Relaxed structures: V2MoMn

In V2MoMn, one Mn atom in 8 was replaced by Fe, Cu or Re. All runs used one cell of 32 atoms, in which the atoms and the lattice relaxed.

V2MoMn (P4/mmm), relaxed in r2SCAN+rVV10:
{"group": "P4/mmm", "cell": {"a": 4.175, "c": 2.968}, "sites": [["Mn", "1c", 0.5, 0.5, 0], ["Mo", "1a", 0, 0, 0], ["V", "2e", 0, 0.5, 0.5]]}

V2MoMn (P4/mmm), relaxed in HSE06:
{"group": "P4/mmm", "cell": {"a": 4.168, "c": 2.959}, "sites": [["Mn", "1c", 0.5, 0.5, 0], ["Mo", "1a", 0, 0, 0], ["V", "2e", 0, 0.5, 0.5]]}

Fe substituting for Mn in V2MoMn (P4/mmm), 1 in 8, relaxed in r2SCAN:
{"group": "I4/mmm", "cell": {"a": 8.37, "c": 11.892}, "sites": [["Fe", "2b", 0, 0, 0.5], ["Mn", "2a", 0, 0, 0], ["Mn", "4c", 0, 0.5, 0], ["Mn", "4d", 0, 0.5, 0.25], ["Mn", "4e", 0, 0, 0.2508], ["Mo", "8f", 0.25, 0.25, 0.25], ["Mo", "8h", 0.2494, 0.2494, 0.5], ["V", "16n", 0, 0.25, 0.1248], ["V", "16n", 0, 0.2507, 0.3747]]}

Fe substituting for Mn in V2MoMn (P4/mmm), 1 in 8, relaxed in PBEsol:
{"group": "I4/mmm", "cell": {"a": 8.315, "c": 11.823}, "sites": [["Fe", "2b", 0, 0, 0.5], ["Mn", "2a", 0, 0, 0], ["Mn", "4c", 0, 0.5, 0], ["Mn", "4d", 0, 0.5, 0.25], ["Mn", "4e", 0, 0, 0.2507], ["Mo", "8f", 0.25, 0.25, 0.25], ["Mo", "8h", 0.2494, 0.2494, 0.5], ["V", "16n", 0, 0.25, 0.1249], ["V", "16n", 0, 0.2507, 0.3747]]}

Fe substituting for Mn in V2MoMn (P4/mmm), 1 in 8, relaxed in r2SCAN+rVV10:
{"group": "I4/mmm", "cell": {"a": 8.349, "c": 11.865}, "sites": [["Fe", "2b", 0, 0, 0.5], ["Mn", "2a", 0, 0, 0], ["Mn", "4c", 0, 0.5, 0], ["Mn", "4d", 0, 0.5, 0.25], ["Mn", "4e", 0, 0, 0.2508], ["Mo", "8f", 0.25, 0.25, 0.25], ["Mo", "8h", 0.2494, 0.2494, 0.5], ["V", "16n", 0, 0.25, 0.1248], ["V", "16n", 0, 0.2507, 0.3747]]}

Fe substituting for Mn in V2MoMn (P4/mmm), 1 in 8, relaxed in HSE06:
{"group": "I4/mmm", "cell": {"a": 8.338, "c": 11.823}, "sites": [["Fe", "2b", 0, 0, 0.5], ["Mn", "2a", 0, 0, 0], ["Mn", "4c", 0, 0.5, 0], ["Mn", "4d", 0, 0.5, 0.25], ["Mn", "4e", 0, 0, 0.2512], ["Mo", "8f", 0.25, 0.25, 0.25], ["Mo", "8h", 0.249, 0.249, 0.5], ["V", "16n", 0, 0.2501, 0.1248], ["V", "16n", 0, 0.2507, 0.3745]]}

Cu substituting for Mn in V2MoMn (P4/mmm), 1 in 8, relaxed in r2SCAN:
{"group": "I4/mmm", "cell": {"a": 8.381, "c": 11.921}, "sites": [["Cu", "2a", 0, 0, 0], ["Mn", "2b", 0, 0, 0.5], ["Mn", "4c", 0, 0.5, 0], ["Mn", "4d", 0, 0.5, 0.25], ["Mn", "4e", 0, 0, 0.25], ["Mo", "8f", 0.25, 0.25, 0.25], ["Mo", "8h", 0.2475, 0.2475, 0], ["V", "16n", 0, 0.2494, 0.3763], ["V", "16n", 0, 0.2558, 0.1284]]}

Cu substituting for Mn in V2MoMn (P4/mmm), 1 in 8, relaxed in PBEsol:
{"group": "I4/mmm", "cell": {"a": 8.323, "c": 11.856}, "sites": [["Cu", "2b", 0, 0, 0.5], ["Mn", "2a", 0, 0, 0], ["Mn", "4c", 0, 0.5, 0], ["Mn", "4d", 0, 0.5, 0.25], ["Mn", "4e", 0, 0, 0.2494], ["Mo", "8f", 0.25, 0.25, 0.25], ["Mo", "8h", 0.2477, 0.2477, 0.5], ["V", "16n", 0, 0.2496, 0.1238], ["V", "16n", 0, 0.2551, 0.3717]]}

Cu substituting for Mn in V2MoMn (P4/mmm), 1 in 8, relaxed in r2SCAN+rVV10:
{"group": "I4/mmm", "cell": {"a": 8.359, "c": 11.893}, "sites": [["Cu", "2b", 0, 0, 0.5], ["Mn", "2a", 0, 0, 0], ["Mn", "4c", 0, 0.5, 0], ["Mn", "4d", 0, 0.5, 0.25], ["Mn", "4e", 0, 0, 0.2501], ["Mo", "8f", 0.25, 0.25, 0.25], ["Mo", "8h", 0.2474, 0.2474, 0.5], ["V", "16n", 0, 0.2494, 0.1237], ["V", "16n", 0, 0.2557, 0.3717]]}

Cu substituting for Mn in V2MoMn (P4/mmm), 1 in 8, relaxed in HSE06:
{"group": "I4/mmm", "cell": {"a": 8.363, "c": 11.831}, "sites": [["Cu", "2b", 0, 0, 0.5], ["Mn", "2a", 0, 0, 0], ["Mn", "4c", 0, 0.5, 0], ["Mn", "4d", 0, 0.5, 0.25], ["Mn", "4e", 0, 0, 0.2509], ["Mo", "8f", 0.25, 0.25, 0.25], ["Mo", "8h", 0.2473, 0.2473, 0.5], ["V", "16n", 0, 0.2477, 0.1235], ["V", "16n", 0, 0.26, 0.3705]]}

Re substituting for Mn in V2MoMn (P4/mmm), 1 in 8, relaxed in r2SCAN:
{"group": "I4/mmm", "cell": {"a": 8.402, "c": 11.929}, "sites": [["Mn", "2b", 0, 0, 0.5], ["Mn", "4c", 0, 0.5, 0], ["Mn", "4d", 0, 0.5, 0.25], ["Mn", "4e", 0, 0, 0.2514], ["Mo", "8f", 0.25, 0.25, 0.25], ["Mo", "8h", 0.2484, 0.2484, 0.5], ["Re", "2a", 0, 0, 0], ["V", "16n", 0, 0.2488, 0.3751], ["V", "16n", 0, 0.2538, 0.1263]]}

Re substituting for Mn in V2MoMn (P4/mmm), 1 in 8, relaxed in PBEsol:
{"group": "I4/mmm", "cell": {"a": 8.35, "c": 11.855}, "sites": [["Mn", "2a", 0, 0, 0], ["Mn", "4c", 0, 0.5, 0], ["Mn", "4d", 0, 0.5, 0.25], ["Mn", "4e", 0, 0, 0.2486], ["Mo", "8f", 0.25, 0.25, 0.25], ["Mo", "8h", 0.2483, 0.2483, 0], ["Re", "2b", 0, 0, 0.5], ["V", "16n", 0, 0.2489, 0.125], ["V", "16n", 0, 0.2537, 0.3738]]}

Re substituting for Mn in V2MoMn (P4/mmm), 1 in 8, relaxed in r2SCAN+rVV10:
{"group": "I4/mmm", "cell": {"a": 8.382, "c": 11.9}, "sites": [["Mn", "2a", 0, 0, 0], ["Mn", "4c", 0, 0.5, 0], ["Mn", "4d", 0, 0.5, 0.25], ["Mn", "4e", 0, 0, 0.2486], ["Mo", "8f", 0.25, 0.25, 0.25], ["Mo", "8h", 0.2484, 0.2484, 0], ["Re", "2b", 0, 0, 0.5], ["V", "16n", 0, 0.2488, 0.1249], ["V", "16n", 0, 0.2539, 0.3737]]}

Re substituting for Mn in V2MoMn (P4/mmm), 1 in 8, relaxed in HSE06:
{"group": "I4/mmm", "cell": {"a": 8.368, "c": 11.865}, "sites": [["Mn", "2a", 0, 0, 0], ["Mn", "4c", 0, 0.5, 0], ["Mn", "4d", 0, 0.5, 0.25], ["Mn", "4e", 0, 0, 0.2485], ["Mo", "8f", 0.25, 0.25, 0.25], ["Mo", "8h", 0.2488, 0.2488, 0], ["Re", "2b", 0, 0, 0.5], ["V", "16n", 0, 0.2484, 0.1248], ["V", "16n", 0, 0.2549, 0.3733]]}
